Relaxed structures: MoGeSi

A uniaxial stress strained MoGeSi along [001]. Positive strain is tensile. The atoms and the rest of the lattice relaxed, so that the only stress is the imposed one.

MoGeSi (I4mm), -1.5% uniaxial strain along [001], relaxed in PBEsol (GPAW):
{"group": "I4mm", "cell": {"a": 3.255, "c": 7.892}, "sites": [["Ge", "2a", 0, 0, 0.3349], ["Mo", "2a", 0, 0, 0.0026], ["Si", "2a", 0, 0, 0.6625]]}

MoGeSi (I4mm), -0.75% uniaxial strain along [001], relaxed in PBEsol (GPAW):
{"group": "I4mm", "cell": {"a": 3.25, "c": 7.953}, "sites": [["Ge", "2a", 0, 0, 0.335], ["Mo", "2a", 0, 0, 0.0029], ["Si", "2a", 0, 0, 0.6621]]}

MoGeSi (I4mm), +0.75% uniaxial strain along [001], relaxed in PBEsol (GPAW):
{"group": "I4mm", "cell": {"a": 3.241, "c": 8.073}, "sites": [["Ge", "2a", 0, 0, 0.3352], ["Mo", "2a", 0, 0, 0.0035], ["Si", "2a", 0, 0, 0.6613]]}

MoGeSi (I4mm), +1.5% uniaxial strain along [001], relaxed in PBEsol (GPAW):
{"group": "I4mm", "cell": {"a": 3.237, "c": 8.133}, "sites": [["Ge", "2a", 0, 0, 0.3353], ["Mo", "2a", 0, 0, 0.0039], ["Si", "2a", 0, 0, 0.6608]]}

MoGeSi (I4mm), +1.5% uniaxial strain along [001], other dimensions held, relaxed in PBEsol (GPAW):
{"group": "I4mm", "cell": {"a": 3.246, "c": 8.133}, "sites": [["Ge", "2a", 0, 0, 0.3354], ["Mo", "2a", 0, 0, 0.0039], ["Si", "2a", 0, 0, 0.6608]]}
